Relaxed structures: Ta3Nb3Ru2C4

A uniaxial stress strained Ta3Nb3Ru2C4 along [1-100]. Positive strain is tensile. The atoms and the rest of the lattice relaxed, so that the only stress is the imposed one.

Ta3Nb3Ru2C4 (P-3m1), -2% uniaxial strain along [1-100], relaxed in PBE (VASP):
{"group": "C2/m", "cell": {"a": 5.307, "b": 3.14, "c": 18.701, "beta": 90.17}, "sites": [["C", "4i", 0.1647, 0.5, 0.4285], ["C", "4i", 0.1661, 0.5, 0.0721], ["Nb", "2a", 0, 0, 0], ["Nb", "4i", 0.1676, 0.5, 0.8636], ["Ru", "4i", 0.0119, 0, 0.7492], ["Ta", "2c", 0, 0, 0.5], ["Ta", "4i", 0.171, 0.5, 0.6376]]}

Ta3Nb3Ru2C4 (P-3m1), -1% uniaxial strain along [1-100], relaxed in PBE (VASP):
{"group": "C2/m", "cell": {"a": 5.362, "b": 3.134, "c": 18.645, "beta": 90.03}, "sites": [["C", "4i", 0.1659, 0.5, 0.4284], ["C", "4i", 0.1662, 0.5, 0.0722], ["Nb", "2a", 0, 0, 0], ["Nb", "4i", 0.1678, 0.5, 0.8638], ["Ru", "4i", 0.005, 0, 0.7492], ["Ta", "2c", 0, 0, 0.5], ["Ta", "4i", 0.1684, 0.5, 0.6376]]}

Ta3Nb3Ru2C4 (P-3m1), +1% uniaxial strain along [1-100], relaxed in PBE (VASP):
{"group": "C2/m", "cell": {"a": 5.47, "b": 3.121, "c": 18.53, "beta": 90.02}, "sites": [["C", "4i", 0.167, 0.5, 0.9276], ["C", "4i", 0.1672, 0.5, 0.5717], ["Nb", "2a", 0, 0, 0], ["Nb", "4i", 0.1658, 0.5, 0.136], ["Ru", "4i", 0.0043, 0, 0.7491], ["Ta", "2c", 0, 0, 0.5], ["Ta", "4i", 0.1654, 0.5, 0.3626]]}

Ta3Nb3Ru2C4 (P-3m1), +2% uniaxial strain along [1-100], relaxed in PBE (VASP):
{"group": "C2/m", "cell": {"a": 5.524, "b": 3.115, "c": 18.47, "beta": 90.04}, "sites": [["C", "4i", 0.1673, 0.5, 0.9275], ["C", "4i", 0.1676, 0.5, 0.5718], ["Nb", "2a", 0, 0, 0], ["Nb", "4i", 0.1651, 0.5, 0.1359], ["Ru", "4i", 0.0079, 0, 0.7491], ["Ta", "2c", 0, 0, 0.5], ["Ta", "4i", 0.1645, 0.5, 0.3627]]}

Ta3Nb3Ru2C4 (P-3m1), +2% uniaxial strain along [1-100], other dimensions held, relaxed in PBE (VASP):
{"group": "C2/m", "cell": {"a": 5.524, "b": 3.127, "c": 18.588, "beta": 90.0}, "sites": [["C", "4i", 0.1673, 0.5, 0.0724], ["C", "4i", 0.1674, 0.5, 0.4283], ["Nb", "2a", 0, 0, 0], ["Nb", "4i", 0.1652, 0.5, 0.8644], ["Ru", "4i", 0.0064, 0, 0.2511], ["Ta", "2c", 0, 0, 0.5], ["Ta", "4i", 0.1652, 0.5, 0.6371]]}
